Relaxed structures: SrRuO3

One point defect at a time was put into SrRuO3: O vacancy; Ru vacancy. The perfect cell has 30 atoms. Its lattice was held, and the atoms relaxed.

SrRuO3 (R-3c), spin-polarized, relaxed in r2SCAN:
{"group": "R-3c", "cell": {"a": 5.598, "c": 13.414}, "sites": [["O", "18e", 0, 0.4469, 0.25], ["Ru", "6b", 0, 0, 0], ["Sr", "6a", 0, 0, 0.25]]}

SrRuO3 (R-3c), spin-polarized, relaxed in PBEsol:
{"group": "R-3c", "cell": {"a": 5.568, "c": 13.299}, "sites": [["O", "18e", 0, 0.4435, 0.25], ["Ru", "6b", 0, 0, 0], ["Sr", "6a", 0, 0, 0.25]]}

A neutral O vacancy in SrRuO3 (R-3c), 30-atom cell, spin-polarized, relaxed in r2SCAN:
{"group": "C2", "cell": {"a": 9.696, "b": 5.598, "c": 13.414, "beta": 90.0}, "sites": [["O", "2b", 0, 0.2139, 0.5], ["O", "4c", 0.044, 0.3914, 0.8398], ["O", "4c", 0.056, 0.9428, 0.3333], ["O", "4c", 0.0918, 0.8889, 0.8435], ["O", "4c", 0.109, 0.4432, 0.3359], ["O", "4c", 0.1678, 0.6193, 0.671], ["O", "4c", 0.1782, 0.7204, 0.1752], ["O", "4c", 0.2253, 0.8836, 0.4971], ["O", "4c", 0.2284, 0.446, 0.9979], ["Ru", "4c", 0.0068, 0.6664, 0.2475], ["Ru", "4c", 0.1554, 0.1692, 0.9224], ["Ru", "4c", 0.1671, 0.1637, 0.4167], ["Sr", "2a", 0, 0.6681, 0], ["Sr", "2b", 0, 0.6639, 0.5], ["Sr", "4c", 0.1647, 0.1682, 0.6674], ["Sr", "4c", 0.1785, 0.1686, 0.1702]]}

A neutral O vacancy in SrRuO3 (R-3c), 30-atom cell, spin-polarized, relaxed in PBEsol (doubtful):
{"group": "C2", "cell": {"a": 9.645, "b": 5.568, "c": 13.299, "beta": 90.0}, "sites": [["O", "2a", 0, 0.8967, 0], ["O", "4c", 0.0395, 0.0643, 0.3501], ["O", "4c", 0.0459, 0.5982, 0.8429], ["O", "4c", 0.084, 0.5652, 0.3417], ["O", "4c", 0.1042, 0.0994, 0.8292], ["O", "4c", 0.1724, 0.276, 0.1751], ["O", "4c", 0.1817, 0.4002, 0.6804], ["O", "4c", 0.2248, 0.5639, 0.0021], ["O", "4c", 0.2289, 0.0942, 0.5028], ["Ru", "4c", 0.0051, 0.3313, 0.7461], ["Ru", "4c", 0.1592, 0.8319, 0.42], ["Ru", "4c", 0.1664, 0.8317, 0.9159], ["Sr", "2a", 0, 0.3384, 0], ["Sr", "2b", 0, 0.3326, 0.5], ["Sr", "4c", 0.1674, 0.8342, 0.1625], ["Sr", "4c", 0.1778, 0.837, 0.6704]]}

A neutral Ru vacancy in SrRuO3 (R-3c), 30-atom cell, spin-polarized, relaxed in r2SCAN:
{"group": "P-3", "cell": {"a": 5.598, "c": 13.414}, "sites": [["O", "6g", 0.0052, 0.5558, 0.2583], ["O", "6g", 0.1149, 0.3352, 0.4203], ["O", "6g", 0.1293, 0.7776, 0.9085], ["Ru", "1b", 0, 0, 0.5], ["Ru", "2d", "1/3", "2/3", 0.3357], ["Ru", "2d", "1/3", "2/3", 0.8361], ["Sr", "2c", 0, 0, 0.2314], ["Sr", "2d", "1/3", "2/3", 0.0726], ["Sr", "2d", "1/3", "2/3", 0.5859]]}

A neutral Ru vacancy in SrRuO3 (R-3c), 30-atom cell, spin-polarized, relaxed in PBEsol (doubtful):
{"group": "P-3", "cell": {"a": 5.568, "c": 13.299}, "sites": [["O", "6g", 0.0019, 0.5525, 0.2585], ["O", "6g", 0.1149, 0.3358, 0.4205], ["O", "6g", 0.122, 0.7666, 0.9076], ["Ru", "1b", 0, 0, 0.5], ["Ru", "2d", "1/3", "2/3", 0.3355], ["Ru", "2d", "1/3", "2/3", 0.8309], ["Sr", "2c", 0, 0, 0.2288], ["Sr", "2d", "1/3", "2/3", 0.069], ["Sr", "2d", "1/3", "2/3", 0.5834]]}
